Relaxed structures: TiTaAl6

Films of TiTaAl6 with (010) faces were cut to different thicknesses. Each has the bulk's composition, and bare surfaces. Indices refer to the conventional cell of the ordered crystal (C2/m). On the tetragonal axes of the simpler crystal in which Ti and Ta aren't told apart, (010) is of the type {100}. The in-plane lattice was held at the bulk's, and all atoms relaxed.

The (010) surface of TiTaAl6 (C2/m), 3.8 Å film, relaxed in PBEsol (GPAW):
16
Lattice="9.37 -0.0005 0 -3.1147 6.9826 0 0 0 14.9084" pbc="T T F"
Ti 4.685 0 6.409
Al 5.833 2.6 6.418
Al 0.422 4.382 6.418
Al 8.39 1.739 6.542
Al -2.135 5.243 6.542
Al 2.029 0.892 6.574
Ta 3.128 3.491 6.613
Al 4.226 6.09 6.574
Ta 0 0 8.296
Al 1.099 2.599 8.334
Al 5.157 4.383 8.334
Al 4.108 1.752 8.366
Al 2.148 5.23 8.366
Al 6.664 0.89 8.49
Ti -1.557 3.491 8.499
Al -0.409 6.092 8.49

The (010) surface of TiTaAl6 (C2/m), 5.7 Å film, relaxed in PBEsol (GPAW):
24
Lattice="9.37 -0.0005 0 -3.1147 6.9826 0 0 0 16.8167" pbc="T T F"
Al 5.792 2.652 6.448
Al 0.463 4.33 6.448
Ti 4.685 0 6.484
Al 1.992 0.943 6.472
Al 8.491 1.726 6.53
Al -2.236 5.256 6.53
Al 4.264 6.039 6.472
Ta 3.128 3.491 6.581
Ta 0 0 8.408
Al 6.615 0.857 8.408
Al 3.936 1.717 8.408
Al 1.16 2.608 8.408
Ti -1.557 3.491 8.408
Al 5.095 4.374 8.408
Al 2.319 5.265 8.408
Al -0.36 6.125 8.408
Ta 3.128 3.491 10.235
Ti 4.685 0 10.332
Al 1.992 0.943 10.345
Al 8.491 1.726 10.286
Al -2.236 5.256 10.286
Al 4.264 6.039 10.345
Al 5.792 2.652 10.369
Al 0.463 4.33 10.369

The (010) surface of TiTaAl6 (C2/m), 7.6 Å film, relaxed in PBEsol (GPAW):
32
Lattice="9.37 -0.0005 0 -3.1147 6.9826 0 0 0 18.7251" pbc="T T F"
Al 5.793 2.656 6.448
Al 0.463 4.327 6.448
Ti 4.685 0 6.504
Al 1.981 0.942 6.469
Al 8.492 1.727 6.489
Al -2.237 5.255 6.489
Al 4.275 6.04 6.469
Ta 3.128 3.491 6.612
Ta 0 0 8.394
Al 6.635 0.868 8.368
Al 3.929 1.722 8.424
Al 1.163 2.61 8.393
Ti -1.557 3.491 8.397
Al 5.092 4.372 8.393
Al 2.326 5.26 8.424
Al -0.38 6.114 8.368
Ti 4.685 0 10.328
Al 1.964 0.881 10.332
Al 8.569 1.768 10.301
Ta 3.128 3.491 10.331
Al -2.313 5.214 10.301
Al 4.291 6.101 10.332
Al 5.863 2.622 10.357
Al 0.393 4.36 10.357
Ta 0 0 12.113
Al 4.006 1.764 12.237
Ti -1.557 3.491 12.221
Al 2.25 5.218 12.237
Al 6.705 0.835 12.278
Al 1.147 2.549 12.256
Al 5.108 4.433 12.256
Al -0.45 6.147 12.278

The (010) surface of TiTaAl6 (C2/m), 9.5 Å film, relaxed in PBEsol (GPAW):
40
Lattice="9.37 -0.0005 0 -3.1147 6.9826 0 0 0 20.6335" pbc="T T F"
Al 1.978 0.946 6.448
Al 5.795 2.665 6.437
Al 0.46 4.317 6.437
Al 4.278 6.036 6.448
Ti 4.685 0 6.487
Al 8.496 1.719 6.497
Al -2.24 5.263 6.497
Ta 3.128 3.491 6.597
Ta 0 0 8.416
Al 6.638 0.866 8.359
Al 3.928 1.721 8.397
Al 1.172 2.609 8.388
Ti -1.557 3.491 8.409
Al 5.084 4.373 8.388
Al 2.327 5.261 8.397
Al -0.383 6.116 8.359
Ti 4.685 0 10.317
Al 1.965 0.877 10.317
Al 8.579 1.761 10.317
Al 5.856 2.619 10.317
Ta 3.128 3.491 10.317
Al 0.4 4.363 10.317
Al -2.323 5.221 10.317
Al 4.291 6.105 10.317
Ta 0 0 12.217
Al 3.928 1.721 12.236
Al 1.172 2.609 12.246
Ti -1.557 3.491 12.225
Al 5.084 4.373 12.246
Al 2.327 5.261 12.236
Al 6.638 0.866 12.274
Al -0.383 6.116 12.274
Ta 3.128 3.491 14.036
Ti 4.685 0 14.147
Al 8.496 1.719 14.136
Al -2.24 5.263 14.136
Al 1.978 0.946 14.186
Al 5.795 2.665 14.196
Al 0.46 4.317 14.196
Al 4.278 6.036 14.186
